Monoclinic Y2LuF3Br6 from first principles

This crystal was built from YFBr2 (Immm) by replacing 33.3% of the Y by Lu in an ordered pattern.

Structure relaxed by r2SCAN+D3(BJ) in our DFT code. Relaxed separately: the hybrid HSE06+D3(BJ) (our DFT code) and rVV10 (our DFT code).

Computing times, on virtual CPUs of a shared AMD EPYC server
Method | k-points | One run
r2SCAN+D3(BJ) (our DFT code) | 5×5×3 | 75 s on 1 CPU
r2SCAN+D3(BJ) (VASP) | 5×5×3 | not given
rVV10 (our DFT code) | 5×5×3 | 40 s on 1 CPU
SCAN+rVV10 (VASP) | 5×5×3 | not given
r2SCAN+rVV10 (our DFT code) | 5×5×3 | 44 s on 1 CPU
HSE06+D3(BJ) (our DFT code) | 3×3×2 | 74 s on 1 CPU
M06-SX (VASP) | 3×3×2 | not given
One run is the wall time to compute the 12-atom cell from scratch, at fixed geometry with those k-points, plus any analysis of its bands, orbitals and charges, which differs between methods. Semilocal runs correct the energies, forces and stresses of HSE06+D3(BJ) (our DFT code) for a coarse k-mesh, and a single run's time leaves them out.

The formation energy's elemental references include the Br2 molecule. HSE06+D3(BJ) (our DFT code): In tests on layered crystals, this functional made a layer's own lattice about 1% too small, and put the layers about 3% too close. The HSE06+D3(BJ) k-mesh is coarse, which can put its gap about 0.05 eV off.

data_Y2LuF3Br6
_symmetry_space_group_name_H-M 'C2/m'
_symmetry_Int_Tables_number 12
_cell_length_a 5.907
_cell_length_b 12.918
_cell_length_c 9.191
_cell_angle_alpha 90
_cell_angle_beta 105.7
_cell_angle_gamma 90
loop_
_atom_site_label
_atom_site_fract_x
_atom_site_fract_y
_atom_site_fract_z
F1 0.3304 0 0.1638
F2 0 0 0.5
Br1 0.3383 0.3526 0.1631
Br2 0 0.3514 0.5
Lu1 0 0 0
Y1 0.6662 0 0.3311

Band gap (eV): r2SCAN+D3(BJ) gives 4.08, HSE06+D3(BJ) gives 4.78, rVV10 gives 3.34
Formation energy (eV/atom): r2SCAN+D3(BJ) gives −3.029, HSE06+D3(BJ) gives −2.969, rVV10 gives −2.845
Volume per atom (Å³): r2SCAN+D3(BJ) gives 28.13, HSE06+D3(BJ) gives 27.28, rVV10 gives 28.03
Bulk modulus (GPa): HSE06+D3(BJ) gives 27, rVV10 gives 27
Harmonic-mean electron mass (m_e): r2SCAN+D3(BJ) gives 0.743, HSE06+D3(BJ) gives 0.664, rVV10 gives 0.692
Harmonic-mean hole mass (m_e): r2SCAN+D3(BJ) gives 1.79

In r2SCAN+D3(BJ) the gap is indirect; the valence edge is mainly Br p; the conduction edge is mainly Y d. Local-orbital vdW-DF in the program SIESTA disagrees on the volume per atom, giving 30.50 Å³.

At 0 K, r2SCAN+D3(BJ) finds no imaginary vibration at the zone centre.